Computed properties of LaSbOSe2 (P4/nmm)

The starting structure is that of LaOBiS2 (P4/nmm), with Bi replaced by Sb and S replaced by Se.

Method
We optimised the atoms and lattice with plane-wave PBE in Quantum ESPRESSO, keeping the symmetry. We then ran the hybrid HSEsol (VASP) on the result. For comparison we relaxed it with the machine-learned potential MACE-MPA-0.

Computing times, on virtual CPUs of a shared server
Method | k-points | One run
PBE (Quantum ESPRESSO) | 6×6×2 | 4.8 min on 8 CPUs
HSEsol (VASP) | 4×4×1 | not given
MACE-MPA-0 | n/a | under 1 s on 1 CPU
One run is the wall time to compute the 10-atom cell from scratch, at fixed geometry with those k-points, plus any analysis of its bands, orbitals and charges, which differs between methods.

The HSEsol k-mesh misses a band edge, which was reached by a step of 0.17 eV along the PBE bands. Spin-orbit coupling is left out of the properties listed below, though the crystal holds Sb.

Structure
{"space_group": "P4/nmm (No. 129, origin choice 1)", "abc_angstrom": [4.101, 4.101, 14.689], "angles": [90, 90, 90], "sites": [["O", "2b", 0, 0, 0.5], ["Se", "2c", 0, 0.5, 0.1053], ["Se", "2c", 0.5, 0, 0.3079], ["Sb", "2c", 0.5, 0, 0.1329], ["La", "2c", 0, 0.5, 0.4158]]}

Stability
At 0 K, PBE in the program VASP finds it unstable, with imaginary vibration at the zone centre (down to 107i cm⁻¹).

Properties
Property | Method and value
Band gap (eV) | HSEsol gives 0.23
Formation energy (eV/atom) | PBE gives −1.680, MACE-MPA-0 gives −1.764
Volume per atom (Å³) | PBE gives 24.71, MACE-MPA-0 gives 24.27
Highest TO phonon at Γ (cm⁻¹) | MACE-MPA-0 gives 440

Experiment
The measured lattice constant a is 4.1434 Å (quoted by Hirayama et al., 2019; one of 2 reports), while PBE gives 4.102 Å. The measured lattice constant c is 14.3448 Å (quoted by Hirayama et al., 2019; one of 2 reports), while PBE gives 14.689 Å. The measured volume per atom is 24.63 Å³ (quoted by Hirayama et al., 2019), while PBE gives 24.71 Å³. The measured band gap is 1 eV (Goto et al., 2018), while HSEsol gives 0.23 eV.